Relaxed structures: Mg4Zr5

One point defect at a time was put into Mg4Zr5: Zr-on-Mg antisite; Zr vacancy (next to 6 Mg and 6 Zr). The perfect cell has 27 atoms. Its lattice was held, and the atoms relaxed.

A neutral Zr-on-Mg antisite in Mg4Zr5 (I4/mmm), 27-atom cell, relaxed in r2SCAN:
{"group": "Imm2", "cell": {"a": 9.505, "b": 13.417, "c": 9.505}, "sites": [["Mg", "2a", 0, 0, 0.6628], ["Mg", "4c", 0.1635, 0.5, 0.4985], ["Mg", "4d", 0, 0.3329, 0.3356], ["Mg", "4d", 0, 0.3356, 0.6648], ["Mg", "8e", 0.1639, 0.168, 0.5015], ["Zr", "2a", 0, 0, 0.3268], ["Zr", "2a", 0, 0, 0.9929], ["Zr", "4c", 0.1662, 0.5, 0.164], ["Zr", "4c", 0.173, 0.5, 0.8394], ["Zr", "4d", 0, 0.3345, 0.0015], ["Zr", "8e", 0.1627, 0.1673, 0.8371], ["Zr", "8e", 0.1629, 0.164, 0.1639]]}

A neutral Zr-on-Mg antisite in Mg4Zr5 (I4/mmm), 27-atom cell, relaxed in PBEsol:
{"group": "Imm2", "cell": {"a": 9.42, "b": 13.192, "c": 9.42}, "sites": [["Mg", "2a", 0, 0, 0.6618], ["Mg", "4c", 0.1643, 0.5, 0.4983], ["Mg", "4d", 0, 0.3331, 0.3343], ["Mg", "4d", 0, 0.3361, 0.6665], ["Mg", "8e", 0.1645, 0.1682, 0.5018], ["Zr", "2a", 0, 0, 0.3249], ["Zr", "2a", 0, 0, 0.9907], ["Zr", "4c", 0.167, 0.5, 0.1641], ["Zr", "4c", 0.1741, 0.5, 0.8405], ["Zr", "4d", 0, 0.3347, 0.0014], ["Zr", "8e", 0.1629, 0.1675, 0.8371], ["Zr", "8e", 0.1633, 0.1636, 0.1641]]}

A neutral Zr vacancy (next to 6 Mg and 6 Zr) in Mg4Zr5 (I4/mmm), 27-atom cell, relaxed in r2SCAN:
{"group": "Fmm2", "cell": {"a": 13.417, "b": 13.442, "c": 13.442}, "sites": [["Mg", "8c", 0, 0.1699, 0.832], ["Mg", "8c", 0, 0.1704, 0.1663], ["Mg", "16e", 0.1663, 0.1687, 0.6671], ["Mg", "16e", 0.1677, 0.167, 0.3321], ["Zr", "4a", 0, 0, 0.6603], ["Zr", "4a", 0, 0, 0.9953], ["Zr", "8c", 0, 0.1544, 0.4972], ["Zr", "8d", 0.1626, 0, 0.8344], ["Zr", "8d", 0.1677, 0, 0.1667], ["Zr", "8d", 0.1746, 0, 0.5074], ["Zr", "16e", 0.1652, 0.1642, 0.0009]]}

A neutral Zr vacancy (next to 6 Mg and 6 Zr) in Mg4Zr5 (I4/mmm), 27-atom cell, relaxed in PBEsol:
{"group": "Fmm2", "cell": {"a": 13.192, "b": 13.322, "c": 13.322}, "sites": [["Mg", "8c", 0, 0.1681, 0.1659], ["Mg", "8c", 0, 0.1699, 0.8321], ["Mg", "16e", 0.1661, 0.1688, 0.6671], ["Mg", "16e", 0.1666, 0.165, 0.3326], ["Zr", "4a", 0, 0, 0.6612], ["Zr", "4a", 0, 0, 0.9955], ["Zr", "8c", 0, 0.1567, 0.4989], ["Zr", "8d", 0.1624, 0, 0.8344], ["Zr", "8d", 0.1689, 0, 0.1651], ["Zr", "8d", 0.1723, 0, 0.5068], ["Zr", "16e", 0.1657, 0.1643, 0.0003]]}
